Computed properties of KRhF6 (R-3m)

The starting structure is a calculated one from the Alexandria database (agm002148589).

r2SCAN: meta-GGA DFT (VASP), gave the structure
HSE06: hybrid DFT (VASP), at the r2SCAN geometry
PBEsol: plane-wave DFT (Quantum ESPRESSO), relaxed for itself

Computing times, on virtual CPUs of a shared Intel Xeon server
Method | k-points | One run
r2SCAN (VASP) | 8×8×8 | not given
r2SCAN (GPAW) | 8×8×8 | 5.3 min on 8 CPUs
PBEsol (Quantum ESPRESSO) | 8×8×8 | not given
TASK (VASP) | 8×8×8 | not given
HSE06 (VASP) | 4×4×4 | not given
One run is the wall time to compute the 8-atom cell from scratch, at fixed geometry with those k-points, plus any analysis of its bands, orbitals and charges, which differs between methods.

Bulk KRhF6 was computed with parallel spins. At its relaxed geometry under PBEsol, one antiparallel start ends about 35 meV per magnetic atom higher, and no other order was tried. That test may not hold for r2SCAN, which finds much larger moments.

The crystal is trigonal (R-3m). Its primitive cell in POSCAR format:
KRhF6
1.0
3.7457 2.1626 2.3967
-3.7457 2.1626 2.3967
0 -4.3251 2.3967
F K Rh
6 1 1
Direct
0.7691 0.4174 0.7691
0.2309 0.5826 0.2309
0.7691 0.7691 0.4174
0.2309 0.2309 0.5826
0.4174 0.7691 0.7691
0.5826 0.2309 0.2309
0 0 0
0.5 0.5 0.5

Band gap (eV): r2SCAN gives 0.24, HSE06 gives 1.90, PBEsol gives 0.00
Formation energy (eV/atom): r2SCAN gives −2.066, PBEsol gives −1.862
Spin moment per atom (μB): r2SCAN gives 0.25, HSE06 gives 0.25, PBEsol gives 0.25
Volume per atom (Å³): r2SCAN gives 14.56, PBEsol gives 15.02

The r2SCAN gap is so narrow that the bands may be crossed or inverted. PBEsol+DMFT in the program w2dynamics has no result, as its self-consistent loop didn't settle.

A sample of this composition has been made, with a cell that fits R-3 (quoted by Mazej et al., 2007).

At 0 K, the machine-learned potential SevenNet-l3i5 finds it unstable, with imaginary vibration at the zone centre (down to 42i cm⁻¹).